Relaxed structures: Rh3Pd2

In Rh3Pd2, every Pd atom was replaced by Ni, Ag or Pt. Each began in the structure of Rh3Pd2, and the atoms and the lattice relaxed within its symmetry.

Rh3Pd2 (R-3m), relaxed in PBEsol (VASP):
{"group": "R-3m", "cell": {"a": 2.699, "c": 33.039}, "sites": [["Pd", "6c", 0, 0, 0.2012], ["Rh", "3a", 0, 0, 0], ["Rh", "6c", 0, 0, 0.3979]]}

Rh3Ni2 (R-3m), spin-polarized, relaxed in PBEsol (VASP):
{"group": "R-3m", "cell": {"a": 2.625, "c": 31.247}, "sites": [["Ni", "6c", 0, 0, 0.1973], ["Rh", "3a", 0, 0, 0], ["Rh", "6c", 0, 0, 0.4036]]}

Rh3Ag2 (R-3m), relaxed in PBEsol (VASP):
{"group": "R-3m", "cell": {"a": 2.728, "c": 34.051}, "sites": [["Ag", "6c", 0, 0, 0.2022], ["Rh", "3a", 0, 0, 0], ["Rh", "6c", 0, 0, 0.3956]]}

Rh3Pt2 (R-3m), relaxed in PBEsol (VASP):
{"group": "R-3m", "cell": {"a": 2.709, "c": 33.346}, "sites": [["Pt", "6c", 0, 0, 0.2019], ["Rh", "3a", 0, 0, 0], ["Rh", "6c", 0, 0, 0.3974]]}

Rh3Ag2 (R-3m), held on the lattice of Rh3Pd2, relaxed in r2SCAN (VASP):
{"group": "R-3m", "cell": {"a": 2.721, "c": 33.313}, "sites": [["Ag", "6c", 0, 0, 0.2017], ["Rh", "3a", 0, 0, 0], ["Rh", "6c", 0, 0, 0.3963]]}

Rh3Ag2 (R-3m), held on the lattice of Rh3Pd2, relaxed in PBEsol (VASP):
{"group": "R-3m", "cell": {"a": 2.699, "c": 33.039}, "sites": [["Ag", "6c", 0, 0, 0.2016], ["Rh", "3a", 0, 0, 0], ["Rh", "6c", 0, 0, 0.3965]]}
